Orthorhombic GeSn8C from first principles

GeSn8C was derived from GeSi8C (Imm2; itself made from Si by substitution) by replacing Si by Sn.

How was it computed?
Structure relaxed by PBE in the program VASP. Relaxed separately: the machine-learned potential MACE-MPA-0.

Computing times, on virtual CPUs of a shared server
Method | k-points | One run
PBE (VASP) | 7×7×7 | 2.3 min on 16 CPUs
MACE-MPA-0 | n/a | under 1 s on 1 CPU
One run is the wall time to compute the 10-atom cell from scratch, at fixed geometry with those k-points, plus any analysis of its bands, orbitals and charges, which differs between methods.

The density of states is a broadened average over interpolated bands, and can be 20% or more from the value at the Fermi level itself. The formation energy's elemental references include diamond-cubic C.

What does the calculation predict?
Property | Method and value
Formation energy (eV/atom) | PBE gives 0.349, MACE-MPA-0 gives 0.289
Volume per atom (Å³) | PBE gives 30.68, MACE-MPA-0 gives 29.43
Bulk modulus (GPa) | MACE-MPA-0 gives 53
Density of states at E_F (states/eV per atom) | PBE gives 0.21

It has no band gap in PBE, and the states at the Fermi level are mainly Sn p. The tight-binding model GFN1-xTB has no result, as it relaxes the crystal to another structure.

What is known of its stability?
At 0 K, MACE-MPA-0 finds no imaginary vibration in a supercell of 40 atoms. In PBE it is unstable against its elements.

Where are the atoms?
The crystal is orthorhombic (Imm2). Its primitive cell in extended XYZ format, in Å:
10
Lattice="0 4.4027 0 4.3786 0 0 -2.1893 2.2014 -15.9143" pbc="T T T"
C 0 4.403 -3.338
Sn 2.189 4.403 -4.379
Sn 0 2.201 -7.469
Sn 2.189 4.403 -11.043
Sn 0 4.403 -9.27
Sn 0 2.201 -14.62
Sn 2.189 2.201 -12.82
Sn 0 2.201 -2.288
Sn 2.189 2.201 -0.452
Ge 2.189 2.201 -5.936